Relaxed structures: In3S4

In In3S4, one In atom in 12 (6-fold site) was replaced by Ge, Sn or Pb. All runs used one cell of 28 atoms, in which the atoms and the lattice relaxed.

In3S4 (I41/amd), relaxed in r2SCAN:
{"group": "I4_1/amd", "origin": 2, "cell": {"a": 7.81, "c": 11.054}, "sites": [["In", "4a", 0, 0.25, 0.875], ["In", "8d", 0, 0, 0.5], ["S", "16h", 0, 0.0165, 0.2584]]}

In3S4 (I41/amd), relaxed in HSE06:
{"group": "I4_1/amd", "origin": 2, "cell": {"a": 7.806, "c": 11.053}, "sites": [["In", "4a", 0, 0.25, 0.875], ["In", "8d", 0, 0, 0.5], ["S", "16h", 0, 0.0179, 0.2593]]}

Ge substituting for In (6-fold site) in In3S4 (I41/amd), 1 in 12, relaxed in r2SCAN:
{"group": "P2/m", "cell": {"a": 7.814, "b": 7.804, "c": 10.987, "beta": 90.09}, "sites": [["Ge", "1c", 0, 0, 0.5], ["In", "1b", 0, 0.5, 0], ["In", "1e", 0.5, 0.5, 0], ["In", "1g", 0.5, 0, 0.5], ["In", "2m", 0.2557, 0, 0.8748], ["In", "2n", 0.2556, 0.5, 0.6247], ["In", "4o", 0.2437, 0.2495, 0.2533], ["S", "2m", 0.015, 0, 0.253], ["S", "2m", 0.4771, 0, 0.259], ["S", "2n", 0.0122, 0.5, 0.2434], ["S", "2n", 0.4794, 0.5, 0.2406], ["S", "4o", 0.2514, 0.2699, 0.0095], ["S", "4o", 0.2543, 0.2364, 0.4936]]}

Ge substituting for In (6-fold site) in In3S4 (I41/amd), 1 in 12, relaxed in PBEsol:
{"group": "P2/m", "cell": {"a": 7.759, "b": 7.773, "c": 10.92, "beta": 90.16}, "sites": [["Ge", "1g", 0.5, 0, 0.5], ["In", "1b", 0, 0.5, 0], ["In", "1c", 0, 0, 0.5], ["In", "1e", 0.5, 0.5, 0], ["In", "2m", 0.2444, 0, 0.8753], ["In", "2n", 0.2421, 0.5, 0.624], ["In", "4o", 0.2576, 0.2494, 0.2537], ["S", "2m", 0.0241, 0, 0.2588], ["S", "2m", 0.4868, 0, 0.2547], ["S", "2n", 0.0228, 0.5, 0.2407], ["S", "2n", 0.4885, 0.5, 0.2432], ["S", "4o", 0.2474, 0.2344, 0.4941], ["S", "4o", 0.2488, 0.2699, 0.0099]]}

Ge substituting for In (6-fold site) in In3S4 (I41/amd), 1 in 12, relaxed in HSE06 (doubtful: this method may have relaxed the cell to another structure than the given one):
{"group": "P2/m", "cell": {"a": 7.744, "b": 7.865, "c": 11.162, "beta": 90.73}, "sites": [["Ge", "1d", 0.5, 0, 0], ["In", "1a", 0, 0, 0], ["In", "1f", 0, 0.5, 0.5], ["In", "1h", 0.5, 0.5, 0.5], ["In", "2m", 0.239, 0, 0.6183], ["In", "2n", 0.2439, 0.5, 0.8788], ["In", "4o", 0.2591, 0.2492, 0.2413], ["S", "2m", 0.034, 0, 0.2263], ["S", "2m", 0.4798, 0, 0.241], ["S", "2n", 0.0167, 0.5, 0.2559], ["S", "2n", 0.4933, 0.5, 0.2537], ["S", "4o", 0.2478, 0.2407, 0.0057], ["S", "4o", 0.2509, 0.281, 0.4758]]}

Sn substituting for In (6-fold site) in In3S4 (I41/amd), 1 in 12, relaxed in r2SCAN:
{"group": "P2/m", "cell": {"a": 7.886, "b": 7.838, "c": 11.015, "beta": 90.53}, "sites": [["In", "1b", 0, 0.5, 0], ["In", "1e", 0.5, 0.5, 0], ["In", "1g", 0.5, 0, 0.5], ["In", "2m", 0.2567, 0, 0.8769], ["In", "2n", 0.255, 0.5, 0.6273], ["In", "4o", 0.2475, 0.2504, 0.25], ["S", "2m", 0.0215, 0, 0.2402], ["S", "2m", 0.4793, 0, 0.2579], ["S", "2n", 0.0147, 0.5, 0.243], ["S", "2n", 0.4807, 0.5, 0.238], ["S", "4o", 0.2521, 0.2719, 0.0078], ["S", "4o", 0.2656, 0.2444, 0.49], ["Sn", "1c", 0, 0, 0.5]]}

Pb substituting for In (6-fold site) in In3S4 (I41/amd), 1 in 12, relaxed in r2SCAN:
{"group": "P2/m", "cell": {"a": 7.928, "b": 7.837, "c": 11.021, "beta": 90.92}, "sites": [["In", "1b", 0, 0.5, 0], ["In", "1e", 0.5, 0.5, 0], ["In", "1g", 0.5, 0, 0.5], ["In", "2m", 0.2558, 0, 0.8766], ["In", "2n", 0.2525, 0.5, 0.6279], ["In", "4o", 0.2502, 0.2507, 0.2484], ["Pb", "1c", 0, 0, 0.5], ["S", "2m", 0.0261, 0, 0.2353], ["S", "2m", 0.4815, 0, 0.2569], ["S", "2n", 0.0173, 0.5, 0.2423], ["S", "2n", 0.4821, 0.5, 0.2369], ["S", "4o", 0.2525, 0.2724, 0.0066], ["S", "4o", 0.2704, 0.2468, 0.4878]]}

Pb substituting for In (6-fold site) in In3S4 (I41/amd), 1 in 12, relaxed in PBEsol:
{"group": "P2/m", "cell": {"a": 7.877, "b": 7.801, "c": 10.958, "beta": 90.81}, "sites": [["In", "1b", 0, 0.5, 0], ["In", "1e", 0.5, 0.5, 0], ["In", "1g", 0.5, 0, 0.5], ["In", "2m", 0.2563, 0, 0.8768], ["In", "2n", 0.2532, 0.5, 0.6278], ["In", "4o", 0.2495, 0.2508, 0.2485], ["Pb", "1c", 0, 0, 0.5], ["S", "2m", 0.0258, 0, 0.236], ["S", "2m", 0.4801, 0, 0.2571], ["S", "2n", 0.0172, 0.5, 0.2422], ["S", "2n", 0.4809, 0.5, 0.2372], ["S", "4o", 0.2522, 0.2728, 0.0069], ["S", "4o", 0.27, 0.246, 0.4878]]}

Pb substituting for In (6-fold site) in In3S4 (I41/amd), 1 in 12, relaxed in HSE06:
{"group": "P2/m", "cell": {"a": 7.917, "b": 7.843, "c": 11.01, "beta": 90.93}, "sites": [["In", "1b", 0, 0.5, 0], ["In", "1e", 0.5, 0.5, 0], ["In", "1g", 0.5, 0, 0.5], ["In", "2m", 0.2556, 0, 0.8774], ["In", "2n", 0.2532, 0.5, 0.6273], ["In", "4o", 0.25, 0.2506, 0.2489], ["Pb", "1c", 0, 0, 0.5], ["S", "2m", 0.0283, 0, 0.2355], ["S", "2m", 0.4793, 0, 0.258], ["S", "2n", 0.0172, 0.5, 0.2423], ["S", "2n", 0.4816, 0.5, 0.2372], ["S", "4o", 0.252, 0.2745, 0.0081], ["S", "4o", 0.2705, 0.2467, 0.488]]}
